Relaxed structures: WMoSe4

One point defect at a time was put into WMoSe4: Mo vacancy; Se vacancy (next to 3 Mo); W vacancy. The perfect cell has 24 atoms. Its lattice was held, and the atoms relaxed.

A neutral Mo vacancy in WMoSe4 (P-6m2), 24-atom cell, relaxed in rev-vdW-DF2 (VASP):
{"group": "P-6m2", "cell": {"a": 6.605, "c": 13.058}, "sites": [["Mo", "3j", 0.5013, 0.0026, 0], ["Se", "2g", 0, 0, 0.3708], ["Se", "2i", "2/3", "1/3", 0.129], ["Se", "6n", 0.0001, 0.5, 0.3707], ["Se", "6n", 0.1631, 0.3263, 0.1255], ["W", "1f", "2/3", "1/3", 0.5], ["W", "3k", 0.1666, 0.3332, 0.5]]}
